Relaxed structures: Zn3SiTe

In Zn3SiTe, every Zn atom was replaced by Mg, Cd or Hg. Each began in the structure of Zn3SiTe, and the atoms and the lattice relaxed within its symmetry.

Zn3SiTe (Pmmm), unstable to distortion according to a learned potential, relaxed in LDA (VASP) (doubtful):
{"group": "Pmmm", "cell": {"a": 3.761, "b": 4.76, "c": 5.723}, "sites": [["Si", "1a", 0, 0, 0], ["Te", "1h", 0.5, 0.5, 0.5], ["Zn", "1e", 0, 0.5, 0], ["Zn", "2s", 0.5, 0, 0.2674]]}
